TaTi3P4 (C2)

This crystal was derived from VP (I41md) by replacing V by Ti, then replacing 25% of the Ti by Ta in an ordered pattern.

VASP relaxed the cell in r2SCAN, with PBE PAW potentials (P, Ti_sv, Ta_pv), a 450 eV cutoff, Gaussian smearing of 0.1 eV. A copy was also relaxed with PBEsol (VASP) and the machine-learned potential PET-OMat-S.

Computing times, on virtual CPUs of a shared AMD EPYC server
Method | k-points | One run
r2SCAN (VASP) | 9×9×9 | not given
r2SCAN (GPAW) | 9×9×9 | 19 min on 8 CPUs
PBEsol (VASP) | 9×9×9 | not given
RPA@PBEsol (VASP) | n/a | not given
PET-OMat-S | n/a | under 1 s on 1 CPU
One run is the wall time to compute the 8-atom cell from scratch, at fixed geometry with those k-points, plus any analysis of its bands, orbitals and charges, which differs between methods. The RPA's time for a cell covers about twenty starts of its program, on the primitive cell and several k-meshes, which count as one run.

The formation energy's elemental references include orthorhombic P. The density of states is a broadened average over interpolated bands, and can be 20% or more from the value at the Fermi level itself.

Formation energy (eV/atom): r2SCAN gives −1.072, PBEsol gives −1.074, PET-OMat-S gives −1.007
Volume per atom (Å³): r2SCAN gives 15.60, PBEsol gives 15.15, PET-OMat-S gives 15.62
Bulk modulus (GPa): PET-OMat-S gives 143
Density of states within 0.4 eV of E_F (states/eV per atom): r2SCAN gives 0.78, PBEsol gives 0.81

It has no band gap in r2SCAN, and the states at the Fermi level are mainly Ti d.

At 0 K, PET-OMat-S finds no imaginary vibration in a supercell of 64 atoms. Its r2SCAN energy of mixing from TiP and TaP in the I41md structure is +28 meV/atom. The RPA's numerical error is about 5 meV per atom in a crystal with a clear gap and 15 in one without, or at times three times that, so it doesn't resolve smaller differences. Between two structures, the frozen 4f shell of Ta can add up to 5 meV per atom for each 1% by which their volumes differ. In RPA@PBEsol (VASP), at the r2SCAN geometry and so with some strain energy, this crystal's formation energy from the elements is −1.035 eV/atom, and its energy of mixing from TiP and TaP in the I41md structure is 13.0 meV/atom.

{"space_group": "C2 (No. 5)", "abc_angstrom": [4.677, 11.41, 4.676], "angles": [90, 90.29, 90], "sites": [["P", "2b", 0, 0.9146, 0.5], ["P", "2a", 0, 0.4152, 0], ["P", "4c", 0.2437, 0.1672, 0.7464], ["Ta", "2a", 0, 0.0025, 0], ["Ti", "2b", 0, 0.505, 0.5], ["Ti", "4c", 0.2564, 0.2505, 0.2427]]}